Tetragonal Sr3Hf2TaO9 from first principles

This crystal was built from Sr3Hf2ZrO9 (P4/mmm; itself made from SrHfO3 by substitution) by replacing Zr by Ta.

r2SCAN: meta-GGA DFT (VASP), gave the structure
MACE-MPA-0: machine-learned potential, relaxed for itself

Computing times, on virtual CPUs of a shared Intel Xeon server
Method | k-points | One run
r2SCAN (VASP) | 8×8×3 | 2.6 min on 4 CPUs
SCAN (VASP) | 8×8×3 | 4.5 min on 4 CPUs
MACE-MPA-0 | n/a | under 1 s on 1 CPU
One run is the wall time to compute the 15-atom cell from scratch, at fixed geometry with those k-points, plus any analysis of its bands, orbitals and charges, which differs between methods.

The density of states is a broadened average over interpolated bands, and can be 20% or more from the value at the Fermi level itself.

data_Sr3Hf2TaO9
_symmetry_space_group_name_H-M 'P4/mmm'
_symmetry_Int_Tables_number 123
_cell_length_a 4.078
_cell_length_b 4.078
_cell_length_c 12.276
_cell_angle_alpha 90
_cell_angle_beta 90
_cell_angle_gamma 90
loop_
_atom_site_label
_atom_site_fract_x
_atom_site_fract_y
_atom_site_fract_z
O1 0 0.5 0
O2 0 0 0.1641
O3 0 0.5 0.3313
O4 0 0 0.5
Sr1 0.5 0.5 0.1671
Sr2 0.5 0.5 0.5
Ta1 0 0 0
Hf1 0 0 0.3324

At 0 K, MACE-MPA-0 finds it unstable, with imaginary vibration at the zone centre (down to 28i cm⁻¹).

Method | Formation energy (eV/atom) | Volume per atom (Å³) | Bulk modulus (GPa) | Density of states within 0.4 eV of E_F (states/eV per atom)
r2SCAN | −3.516 | 13.61 | n/a | 0.15
MACE-MPA-0 | −3.363 | 13.93 | 167 | n/a

It has no band gap in r2SCAN, and the states at the Fermi level are mainly Ta d.